Relaxed structures: Ru3Co

Films of Ru3Co with (001) faces were cut to different thicknesses. Each has the bulk's composition, and bare surfaces. Indices refer to the conventional cell of the ordered crystal (C2/m). On the hexagonal axes of the simpler crystal in which Co and Ru aren't told apart, (001) is of the type {10-10}. The in-plane lattice was held at the bulk's, and all atoms relaxed.

Ru3Co (C2/m), relaxed in PBEsol (VASP):
{"group": "C2/m", "cell": {"a": 8.349, "b": 5.258, "c": 6.16, "beta": 132.14}, "sites": [["Co", "4i", 0.2073, 0, 0.6653], ["Ru", "4i", 0.2086, 0.5, 0.6616], ["Ru", "8j", 0.0408, 0.2509, 0.8309]]}

The (001) surface of Ru3Co (C2/m), 4.6 Å film, relaxed in PBEsol (VASP):
8
Lattice="4.9334 -0.0007 0 -2.1305 4.4497 0 0 0 16.0244" pbc="T T F"
Ru 1.573 0.546 6.633
Ru 2.989 2.795 6.633
Ru 4.071 0.543 7.25
Co 0.486 2.801 7.269
Ru 2.23 1.703 8.774
Co -1.249 3.895 8.756
Ru -0.206 1.7 9.392
Ru 1.181 3.9 9.392

The (001) surface of Ru3Co (C2/m), 9.1 Å film, spin-polarized, relaxed in PBEsol (VASP):
16
Lattice="4.9334 -0.0007 0 -2.1305 4.4497 0 0 0 20.5918" pbc="T T F"
Ru 1.568 0.535 6.575
Ru 2.997 2.804 6.575
Ru 4.055 0.553 7.258
Co 0.472 2.81 7.301
Ru 2.23 1.703 8.727
Co -1.268 3.906 8.78
Ru -0.216 1.69 9.507
Ru 1.185 3.915 9.507
Ru 1.549 0.578 11.085
Ru 2.951 2.802 11.085
Co 4.002 0.586 11.812
Ru 0.505 2.79 11.865
Co 2.263 1.682 13.29
Ru -1.32 3.939 13.334
Ru -0.263 1.688 14.017
Ru 1.166 3.957 14.017

The (001) surface of Ru3Co (C2/m), 13.7 Å film, spin-polarized, relaxed in PBEsol (VASP):
24
Lattice="4.9334 -0.0007 0 -2.1305 4.4497 0 0 0 25.1592" pbc="T T F"
Ru 1.567 0.536 6.572
Ru 2.996 2.804 6.572
Ru 4.049 0.556 7.262
Co 0.473 2.809 7.306
Ru 2.23 1.702 8.729
Co -1.27 3.908 8.784
Ru -0.217 1.684 9.514
Ru 1.19 3.917 9.514
Ru 1.547 0.578 11.066
Ru 2.95 2.804 11.066
Co 3.999 0.588 11.823
Ru 0.493 2.797 11.839
Co 2.233 1.701 13.336
Ru -1.325 3.942 13.32
Ru -0.248 1.712 14.094
Ru 1.152 3.934 14.094
Ru 1.515 0.605 15.646
Ru 2.911 2.821 15.646
Ru 4.002 0.586 16.43
Co 0.438 2.832 16.375
Ru 2.183 1.732 17.897
Co -1.305 3.93 17.853
Ru -0.268 1.754 18.588
Ru 1.105 3.934 18.588
